Crystal record: MgZn3Hg2S2Se4 (Cm)

MgZn3Hg2S2Se4 was modelled from MgZn5S2Se4 (Cm; itself made from ZnSe by substitution) by replacing 40% of the Zn by Cd in an ordered pattern, then replacing Cd by Hg.

VASP relaxed the cell in r2SCAN, with PBE PAW potentials (Mg, S, Zn, Se, Hg), a 500 eV cutoff, Gaussian smearing of 0.02 eV. That geometry also served for the hybrid HSE06 (VASP). A copy was also relaxed with PBEsol (VASP).

Computing times, on virtual CPUs of a shared Intel Xeon server
Method | k-points | One run
r2SCAN (VASP) | 6×4×6 | not given
r2SCAN (GPAW) | 6×4×6 | 32 min on 8 CPUs
PBEsol (VASP) | 6×4×6 | not given
GLLB-SC (GPAW) | 6×4×6 | 4.7 min on 6 CPUs
TM (VASP) | 6×4×6 | not given
PBE0 (VASP) | 4×2×4 | not given
HSE06 (VASP) | 4×2×4 | not given
One run is the wall time to compute the 12-atom cell from scratch, at fixed geometry with those k-points, plus any analysis of its bands, orbitals and charges, which differs between methods.

Spin-orbit coupling is left out of the properties listed below, though the crystal holds Hg. The formation energy's elemental references include the S8 molecule.

The crystal is monoclinic (Cm). Its primitive cell in POSCAR format:
MgZn3Hg2S2Se4
1.0
0 4.0576 0
0.004 0 6.7149
10.6842 -2.0288 0.0063
Mg S Hg Zn Se
1 2 2 3 4
Direct
0.2271 0.4898 0.4542
0.7719 0.6373 0.5438
0.2312 0.1191 0.4624
0.1156 0.0008 0.2313
0.8851 0.4993 0.7701
0.5558 0.5074 0.1116
0.7748 0.9884 0.5496
0.4425 0.0073 0.885
0.1123 0.6055 0.2246
0.5484 0.1445 0.0967
0.4504 0.6453 0.9009
0.8848 0.1052 0.7696

Method | Band gap (eV) | Formation energy (eV/atom) | Volume per atom (Å³) | Harmonic-mean electron mass (m_e)
r2SCAN | 0.96 | −0.761 | 24.26 | 0.117
HSE06 | 1.50 | n/a | n/a | n/a
PBEsol | 0.49 | −0.620 | 23.88 | 0.075

In r2SCAN the gap is direct; the valence edge is mainly Se p; the conduction edge is mainly Hg s, Se s and Zn s. PBE0 typically makes a semiconductor's gap 0.5 eV too wide. The hybrid PBE0 in the program VASP disagrees on the band gap, giving 2.09 eV.

At 0 K, the machine-learned potential PET-OMat-S+D3(BJ) finds no imaginary vibration in a supercell of 48 atoms.